Computed properties of TiSn3O6 (P4/mmm)

TiSn3O6 was derived from TiPb3O6 (P4/mmm; itself made from BaTiO3 by substitution) by replacing Pb by Sn.

The geometry is from PBEsol (VASP, 520 eV cutoff) under symmetry constraints. Single-point runs followed with rSCAN (VASP). Values from the machine-learned potential SevenNet-l3i5 follow a separate relaxation.

Computing times, on virtual CPUs of a shared server
Method | k-points | One run
PBEsol (VASP) | 7×7×3 | 79 s on 1 CPU
rSCAN (VASP) | 7×7×3 | 3.5 min on 1 CPU
SevenNet-l3i5 | n/a | under 1 s on 1 CPU
One run is the wall time to compute the 10-atom cell from scratch, at fixed geometry with those k-points, plus any analysis of its bands, orbitals and charges, which differs between methods.

A machine-learned potential finds that this structure, once disturbed, distorts and gains at least 98 meV per atom.

The crystal is tetragonal (P4/mmm). Its primitive cell in POSCAR format:
TiSn3O6
1.0
3.993 0 0
0 3.993 0
0 0 7.9305
O Ti Sn
6 1 3
Direct
0 0 0.2403
0.5 0 0
0 0.5 0
0 0 0.7597
0.5 0 0.5
0 0.5 0.5
0 0 0
0.5 0.5 0.2383
0 0 0.5
0.5 0.5 0.7617

Ti has 6 O at 1.91 to 2.00 Å.

Property | Method and value
Band gap (eV) | PBEsol gives 1.24, rSCAN gives 1.53
Formation energy (eV/atom) | PBEsol gives −1.829, SevenNet-l3i5 gives −1.712
Volume per atom (Å³) | PBEsol gives 12.64, SevenNet-l3i5 gives 13.10
Harmonic-mean hole mass (m_e) | PBEsol gives 0.37

In PBEsol the gap is direct; the valence edge is mainly O p and Sn s; the conduction edge is mainly Ti d.

At 0 K, PBEsol finds a vibration that is very soft or unstable.